Fe3CoPt3Ni5 (Pmm2)

The starting structure is that of Ni3Fe (Pm-3m), with 1/3 of the Ni replaced by Pt and 1/9 of the Ni replaced by Co in one ordered arrangement.

How was it computed?
PBEsol: plane-wave DFT (VASP), gave the structure
PET-OMat-S: machine-learned potential, relaxed for itself

Computing times, on virtual CPUs of a shared server
Method | k-points | One run
PBEsol (VASP) | 9×9×3 | 3.9 min on 8 CPUs
r2SCAN (VASP) | 9×9×3 | 13 min on 16 CPUs
PET-OMat-S | n/a | under 1 s on 1 CPU
One run is the wall time to compute the 12-atom cell from scratch, at fixed geometry with those k-points, plus any analysis of its bands, orbitals and charges, which differs between methods.

Bulk Fe3CoPt3Ni5 was computed with parallel spins. At its relaxed geometry under PBEsol, one antiparallel start ends about 50 meV per magnetic atom higher, and no other order was tried. The k-mesh alone can make changes of about 3% in the density of states, so its trend here is hardly resolved.

What does the calculation predict?
Formation energy (eV/atom): PBEsol gives −0.149, PET-OMat-S gives −0.169
Spin moment per atom (μB): PBEsol gives 1.20
Volume per atom (Å³): PBEsol gives 11.90, PET-OMat-S gives 12.38
Bulk modulus (GPa): PET-OMat-S gives 146

It has no band gap in PBEsol, and the states at the Fermi level are mainly Ni d and Fe d. The force field EAM disagrees on the bulk modulus, giving 188 GPa.

What is known of its stability?
At 0 K, PET-OMat-S finds no imaginary vibration in a supercell of 48 atoms.

Where are the atoms?
data_Fe3CoPt3Ni5
_symmetry_space_group_name_H-M 'Pmm2'
_symmetry_Int_Tables_number 25
_cell_length_a 3.61
_cell_length_b 3.613
_cell_length_c 10.948
_cell_angle_alpha 90
_cell_angle_beta 90
_cell_angle_gamma 90
loop_
_atom_site_label
_atom_site_fract_x
_atom_site_fract_y
_atom_site_fract_z
Fe1 0 0 0.0003
Fe2 0 0 0.6664
Fe3 0 0 0.3334
Co1 0.5 0.5 0.3335
Ni1 0.5 0 0.8333
Ni2 0.5 0.5 0.9985
Ni3 0 0.5 0.5001
Ni4 0.5 0.5 0.668
Ni5 0.5 0 0.1666
Pt1 0 0.5 0.8331
Pt2 0.5 0 0.5005
Pt3 0 0.5 0.1664